Relaxed structures: PdSe2

In PdSe2, one Se atom in 16 was replaced by S, As or Sb. All runs used one cell of 24 atoms, in which the atoms and the lattice relaxed.

S substituting for Se in PdSe2 (Pa-3), 1 in 16, relaxed in PBEsol:
{"group": "R3", "cell": {"a": 8.67, "c": 21.279}, "sites": [["Pd", "3a", 0, 0, 0], ["Pd", "3a", 0, 0, 0.4994], ["Pd", "9b", 0.0007, 0.5003, 0.9994], ["Pd", "9b", 0.1707, 0.8287, 0.834], ["S", "3a", 0, 0, 0.1951], ["Se", "3a", 0, 0, 0.3027], ["Se", "3a", 0, 0, 0.6945], ["Se", "3a", 0, 0, 0.8096], ["Se", "9b", 0.0128, 0.256, 0.564], ["Se", "9b", 0.0138, 0.2571, 0.0643], ["Se", "9b", 0.0892, 0.6799, 0.1023], ["Se", "9b", 0.0901, 0.6799, 0.6022]]}

As substituting for Se in PdSe2 (Pa-3), 1 in 16, relaxed in r2SCAN:
{"group": "R3", "cell": {"a": 8.794, "c": 21.607}, "sites": [["As", "3a", 0, 0, 0.1926], ["Pd", "3a", 0, 0, 0.4995], ["Pd", "3a", 0, 0, 0], ["Pd", "9b", 0.0002, 0.5008, 0.9999], ["Pd", "9b", 0.1695, 0.3409, 0.8343], ["Se", "3a", 0, 0, 0.3051], ["Se", "3a", 0, 0, 0.6947], ["Se", "3a", 0, 0, 0.805], ["Se", "9b", 0.0172, 0.2586, 0.5649], ["Se", "9b", 0.0189, 0.2596, 0.0649], ["Se", "9b", 0.0911, 0.6857, 0.1022], ["Se", "9b", 0.0915, 0.6845, 0.6015]]}

As substituting for Se in PdSe2 (Pa-3), 1 in 16, relaxed in PBEsol:
{"group": "R3", "cell": {"a": 8.681, "c": 21.308}, "sites": [["As", "3a", 0, 0, 0.8084], ["Pd", "3a", 0, 0, 0.5008], ["Pd", "3a", 0, 0, 0.9998], ["Pd", "9b", 0.005, 0.5013, 0.4992], ["Pd", "9b", 0.1662, 0.8328, 0.3335], ["Se", "3a", 0, 0, 0.1929], ["Se", "3a", 0, 0, 0.3071], ["Se", "3a", 0, 0, 0.6929], ["Se", "9b", 0.0122, 0.7553, 0.0644], ["Se", "9b", 0.0133, 0.7544, 0.5638], ["Se", "9b", 0.0896, 0.4111, 0.1026], ["Se", "9b", 0.09, 0.4094, 0.6025]]}

Sb substituting for Se in PdSe2 (Pa-3), 1 in 16, relaxed in PBEsol:
{"group": "R3", "cell": {"a": 8.747, "c": 21.299}, "sites": [["Pd", "3a", 0, 0, 0.0003], ["Pd", "3a", 0, 0, 0.4999], ["Pd", "9b", 0.0067, 0.502, 0.4997], ["Pd", "9b", 0.1676, 0.8324, 0.3332], ["Sb", "3a", 0, 0, 0.1914], ["Se", "3a", 0, 0, 0.3146], ["Se", "3a", 0, 0, 0.6903], ["Se", "3a", 0, 0, 0.8044], ["Se", "9b", 0.0145, 0.2578, 0.0638], ["Se", "9b", 0.0147, 0.2574, 0.5638], ["Se", "9b", 0.088, 0.6791, 0.1031], ["Se", "9b", 0.0883, 0.6779, 0.6027]]}
